Crystal record: YPtAg2 (I4/mmm)

The starting structure is a calculated one from the Alexandria database (agm003168038).

r2SCAN: meta-GGA DFT (our DFT code), gave the structure
HSE06: hybrid DFT (our DFT code), at the r2SCAN geometry
PBEsol: plane-wave DFT (our DFT code), relaxed for itself
PET-OMAD-S: machine-learned potential, relaxed for itself

Computing times, on virtual CPUs of a shared AMD EPYC server
Method | k-points | One run
r2SCAN (our DFT code) | 10×10×10 | 32 s on 1 CPU
r2SCAN (VASP) | 10×10×10 | not given
PBEsol (our DFT code) | 10×10×10 | 26 s on 1 CPU
r2SCAN-L (VASP) | 10×10×10 | not given
r2SCAN+SOC (our DFT code) | 10×10×10 | 65 s on 1 CPU
HSE06 (our DFT code) | 10×10×10 | 31 s on 8 CPUs
PET-OMAD-S | n/a | under 1 s on 1 CPU
One run is the wall time to compute the 4-atom cell from scratch, at fixed geometry with those k-points, plus any analysis of its bands, orbitals and charges, which differs between methods.

The Fermi velocity is from interpolated bands, which at times puts it 10 to 20% too low. HSE06 tends to make a metal's bands too wide and its moments too large, so a GGA is often nearer to measurement. The density of states is a broadened average over interpolated bands, and can be 20% or more from the value at the Fermi level itself.

Formation energy (eV/atom): r2SCAN gives −0.602, PBEsol gives −0.576, PET-OMAD-S gives −0.566
Volume per atom (Å³): r2SCAN gives 18.85, PBEsol gives 18.23, PET-OMAD-S gives 18.21
Bulk modulus (GPa): PBEsol gives 122, PET-OMAD-S gives 113
Density of states at E_F (states/eV per atom): r2SCAN gives 0.30, HSE06 gives 0.27, PBEsol gives 0.31
Shear modulus (GPa): PBEsol gives 39, PET-OMAD-S gives 40
Debye temperature from elasticity (K): PBEsol gives 235, PET-OMAD-S gives 239
Highest phonon at Γ (cm⁻¹): PBEsol gives 189, PET-OMAD-S gives 190
Mean Fermi velocity (10⁵ m/s): r2SCAN gives 6.5, HSE06 gives 7.3, PBEsol gives 6.2

It has no band gap in r2SCAN. It has none in HSE06 either.

At 0 K, PBEsol finds no imaginary vibration at the zone centre.

Tetragonal, I4/mmm (No. 139), with a = 4.048 Å, c = 9.201 Å
Y 2a (0, 0, 0)
Ag 4d (0, 1/2, 1/4)
Pt 2b (0, 0, 1/2)